Nb2W3C2N3 (Amm2)

The starting structure is that of WN (P-6m2), with 2/5 of the W replaced by Nb and 2/5 of the N replaced by C in one ordered arrangement.

The geometry is from r2SCAN (VASP, 520 eV cutoff) under symmetry constraints. Values from the machine-learned potential PET-MAD-S 1.6 follow a separate relaxation.

Computing times, on virtual CPUs of a shared Intel Xeon server
Method | k-points | One run
r2SCAN (VASP) | 11×12×11 | 2.8 min on 12 CPUs
LAK (VASP) | 11×12×11 | 12 min on 4 CPUs
PET-MAD-S 1.6 | n/a | under 1 s on 1 CPU
One run is the wall time to compute the 10-atom cell from scratch, at fixed geometry with those k-points, plus any analysis of its bands, orbitals and charges, which differs between methods.

The formation energy's elemental references include diamond-cubic C. The density of states is a broadened average over interpolated bands, and can be 20% or more from the value at the Fermi level itself.

{"space_group": "Amm2 (No. 38)", "abc_angstrom": [2.848, 2.927, 25.413], "angles": [90, 90, 90], "sites": [["C", "2a", 0, 0, 0.5319], ["C", "2a", 0, 0, 0.3365], ["N", "2a", 0, 0, 0.1349], ["N", "2a", 0, 0, 0.7316], ["N", "2a", 0, 0, 0.9328], ["Nb", "2b", 0.5, 0, 0.6], ["Nb", "2b", 0.5, 0, 0.8004], ["W", "2b", 0.5, 0, 0.9991], ["W", "2b", 0.5, 0, 0.1993], ["W", "2b", 0.5, 0, 0.4003]]}

Property | r2SCAN | PET-MAD-S 1.6
Formation energy (eV/atom) | −0.629 | −0.560
Volume per atom (Å³) | 10.59 | 10.61
Bulk modulus (GPa) | n/a | 291
Density of states at E_F (states/eV per atom) | 0.17 | n/a

It has no band gap in r2SCAN, and the states at the Fermi level are mainly W d and Nb d. Local-orbital LDA in the program SIESTA disagrees on the formation energy, giving −0.934 eV/atom.

At 0 K, PET-MAD-S 1.6 finds no imaginary vibration in a supercell of 40 atoms.